Relaxed structures: BeZnSeTe

A uniaxial stress strained BeZnSeTe along [0001]. Positive strain is tensile. Indices refer to the conventional cell of the ordered crystal (R3m). The atoms and the rest of the lattice relaxed, so that the only stress is the imposed one.

BeZnSeTe (R3m), +1% uniaxial strain along [0001], relaxed in PBEsol (Quantum ESPRESSO):
{"group": "R3m", "cell": {"a": 3.965, "c": 19.613}, "sites": [["Be", "3a", 0, 0, 0.7556], ["Se", "3a", 0, 0, 0.8687], ["Te", "3a", 0, 0, 0.3799], ["Zn", "3a", 0, 0, 0.2458]]}

BeZnSeTe (R3m), +2% uniaxial strain along [0001], relaxed in PBEsol (Quantum ESPRESSO):
{"group": "R3m", "cell": {"a": 3.957, "c": 19.807}, "sites": [["Be", "3a", 0, 0, 0.2442], ["Se", "3a", 0, 0, 0.1316], ["Te", "3a", 0, 0, 0.6203], ["Zn", "3a", 0, 0, 0.7539]]}

BeZnSeTe (R3m), +3% uniaxial strain along [0001], relaxed in PBEsol (Quantum ESPRESSO):
{"group": "R3m", "cell": {"a": 3.952, "c": 20.001}, "sites": [["Be", "3a", 0, 0, 0.756], ["Se", "3a", 0, 0, 0.8682], ["Te", "3a", 0, 0, 0.3795], ["Zn", "3a", 0, 0, 0.2463]]}

BeZnSeTe (R3m), +3% uniaxial strain along [0001], other dimensions held, relaxed in PBEsol (Quantum ESPRESSO):
{"group": "R3m", "cell": {"a": 3.976, "c": 20.001}, "sites": [["Be", "3a", 0, 0, 0.2441], ["Se", "3a", 0, 0, 0.1317], ["Te", "3a", 0, 0, 0.6204], ["Zn", "3a", 0, 0, 0.7539]]}
